Relaxed structures: Mg6Ir2Ag

In Mg6Ir2Ag, every Ir atom was replaced by Co, Ni or Pt. Each began in the structure of Mg6Ir2Ag, and the atoms and the lattice relaxed within its symmetry.

Mg6Ir2Ag (P-3m1), relaxed in PBEsol (our DFT code):
{"group": "P-3m1", "cell": {"a": 4.547, "c": 8.468}, "sites": [["Ag", "1a", 0, 0, 0], ["Ir", "2d", "1/3", "2/3", 0.7585], ["Mg", "2c", 0, 0, 0.3066], ["Mg", "2d", "1/3", "2/3", 0.0977], ["Mg", "2d", "1/3", "2/3", 0.4357]]}

Mg6Ir2Ag (P-3m1), relaxed in SCAN+rVV10 (VASP):
{"group": "P-3m1", "cell": {"a": 4.519, "c": 8.408}, "sites": [["Ag", "1a", 0, 0, 0], ["Ir", "2d", "1/3", "2/3", 0.7584], ["Mg", "2c", 0, 0, 0.305], ["Mg", "2d", "1/3", "2/3", 0.0965], ["Mg", "2d", "1/3", "2/3", 0.435]]}

Mg6Ir2Ag (P-3m1), relaxed in HSE06 (our DFT code):
{"group": "P-3m1", "cell": {"a": 4.559, "c": 8.514}, "sites": [["Ag", "1a", 0, 0, 0], ["Ir", "2d", "1/3", "2/3", 0.7569], ["Mg", "2c", 0, 0, 0.3056], ["Mg", "2d", "1/3", "2/3", 0.0986], ["Mg", "2d", "1/3", "2/3", 0.4361]]}

Mg6Ir2Ag (P-3m1), relaxed in HSE12s (our DFT code):
{"group": "P-3m1", "cell": {"a": 4.553, "c": 8.511}, "sites": [["Ag", "1a", 0, 0, 0], ["Ir", "2d", "1/3", "2/3", 0.7568], ["Mg", "2c", 0, 0, 0.3056], ["Mg", "2d", "1/3", "2/3", 0.099], ["Mg", "2d", "1/3", "2/3", 0.4364]]}

Mg6Co2Ag (P-3m1), spin-polarized, relaxed in PBEsol (our DFT code):
{"group": "P-3m1", "cell": {"a": 4.532, "c": 8.444}, "sites": [["Ag", "1a", 0, 0, 0], ["Co", "2d", "1/3", "2/3", 0.7635], ["Mg", "2c", 0, 0, 0.3081], ["Mg", "2d", "1/3", "2/3", 0.1009], ["Mg", "2d", "1/3", "2/3", 0.4436]]}

Mg6Co2Ag (P-3m1), spin-polarized, relaxed in SCAN+rVV10 (VASP):
{"group": "P-3m1", "cell": {"a": 4.618, "c": 8.546}, "sites": [["Ag", "1a", 0, 0, 0], ["Co", "2d", "1/3", "2/3", 0.7707], ["Mg", "2c", 0, 0, 0.3092], ["Mg", "2d", "1/3", "2/3", 0.0978], ["Mg", "2d", "1/3", "2/3", 0.4495]]}

Mg6Co2Ag (P-3m1), spin-polarized, relaxed in HSE12s (our DFT code):
{"group": "P-3m1", "cell": {"a": 4.737, "c": 8.758}, "sites": [["Ag", "1a", 0, 0, 0], ["Co", "2d", "1/3", "2/3", 0.7723], ["Mg", "2c", 0, 0, 0.3125], ["Mg", "2d", "1/3", "2/3", 0.1009], ["Mg", "2d", "1/3", "2/3", 0.4501]]}

Mg6Ni2Ag (P-3m1), relaxed in PBEsol (our DFT code):
{"group": "P-3m1", "cell": {"a": 4.556, "c": 8.503}, "sites": [["Ag", "1a", 0, 0, 0], ["Mg", "2c", 0, 0, 0.3074], ["Mg", "2d", "1/3", "2/3", 0.0989], ["Mg", "2d", "1/3", "2/3", 0.444], ["Ni", "2d", "1/3", "2/3", 0.7601]]}

Mg6Ni2Ag (P-3m1), relaxed in HSE12s (our DFT code):
{"group": "P-3m1", "cell": {"a": 4.585, "c": 8.6}, "sites": [["Ag", "1a", 0, 0, 0], ["Mg", "2c", 0, 0, 0.3073], ["Mg", "2d", "1/3", "2/3", 0.1006], ["Mg", "2d", "1/3", "2/3", 0.4463], ["Ni", "2d", "1/3", "2/3", 0.758]]}

Mg6Pt2Ag (P-3m1), relaxed in PBEsol (our DFT code):
{"group": "P-3m1", "cell": {"a": 4.594, "c": 8.592}, "sites": [["Ag", "1a", 0, 0, 0], ["Mg", "2c", 0, 0, 0.3051], ["Mg", "2d", "1/3", "2/3", 0.0956], ["Mg", "2d", "1/3", "2/3", 0.4358], ["Pt", "2d", "1/3", "2/3", 0.7531]]}

Mg6Pt2Ag (P-3m1), relaxed in SCAN+rVV10 (VASP):
{"group": "P-3m1", "cell": {"a": 4.561, "c": 8.526}, "sites": [["Ag", "1a", 0, 0, 0], ["Mg", "2c", 0, 0, 0.3028], ["Mg", "2d", "1/3", "2/3", 0.0948], ["Mg", "2d", "1/3", "2/3", 0.4345], ["Pt", "2d", "1/3", "2/3", 0.7524]]}

Mg6Pt2Ag (P-3m1), relaxed in HSE06 (our DFT code):
{"group": "P-3m1", "cell": {"a": 4.616, "c": 8.67}, "sites": [["Ag", "1a", 0, 0, 0], ["Mg", "2c", 0, 0, 0.3042], ["Mg", "2d", "1/3", "2/3", 0.0969], ["Mg", "2d", "1/3", "2/3", 0.4359], ["Pt", "2d", "1/3", "2/3", 0.7505]]}

Mg6Pt2Ag (P-3m1), relaxed in HSE12s (our DFT code):
{"group": "P-3m1", "cell": {"a": 4.615, "c": 8.667}, "sites": [["Ag", "1a", 0, 0, 0], ["Mg", "2c", 0, 0, 0.3045], ["Mg", "2d", "1/3", "2/3", 0.0972], ["Mg", "2d", "1/3", "2/3", 0.4365], ["Pt", "2d", "1/3", "2/3", 0.7508]]}

Mg6Ni2Ag (P-3m1), held on the lattice of Mg6Ir2Ag, relaxed in r2SCAN (our DFT code):
{"group": "P-3m1", "cell": {"a": 4.559, "c": 8.488}, "sites": [["Ag", "1a", 0, 0, 0], ["Mg", "2c", 0, 0, 0.3084], ["Mg", "2d", "1/3", "2/3", 0.0995], ["Mg", "2d", "1/3", "2/3", 0.4445], ["Ni", "2d", "1/3", "2/3", 0.7606]]}

Mg6Ni2Ag (P-3m1), held on the lattice of Mg6Ir2Ag, relaxed in PBEsol (our DFT code):
{"group": "P-3m1", "cell": {"a": 4.547, "c": 8.468}, "sites": [["Ag", "1a", 0, 0, 0], ["Mg", "2c", 0, 0, 0.308], ["Mg", "2d", "1/3", "2/3", 0.0989], ["Mg", "2d", "1/3", "2/3", 0.4443], ["Ni", "2d", "1/3", "2/3", 0.7607]]}

Mg6Ni2Ag (P-3m1), held on the lattice of Mg6Ir2Ag, relaxed in SCAN+rVV10 (VASP):
{"group": "P-3m1", "cell": {"a": 4.519, "c": 8.407}, "sites": [["Ag", "1a", 0, 0, 0], ["Mg", "2c", 0, 0, 0.3054], ["Mg", "2d", "1/3", "2/3", 0.0962], ["Mg", "2d", "1/3", "2/3", 0.4433], ["Ni", "2d", "1/3", "2/3", 0.7597]]}

Mg6Ni2Ag (P-3m1), held on the lattice of Mg6Ir2Ag, relaxed in HSE12s (our DFT code):
{"group": "P-3m1", "cell": {"a": 4.553, "c": 8.511}, "sites": [["Ag", "1a", 0, 0, 0], ["Mg", "2c", 0, 0, 0.3085], ["Mg", "2d", "1/3", "2/3", 0.1008], ["Mg", "2d", "1/3", "2/3", 0.4467], ["Ni", "2d", "1/3", "2/3", 0.7599]]}
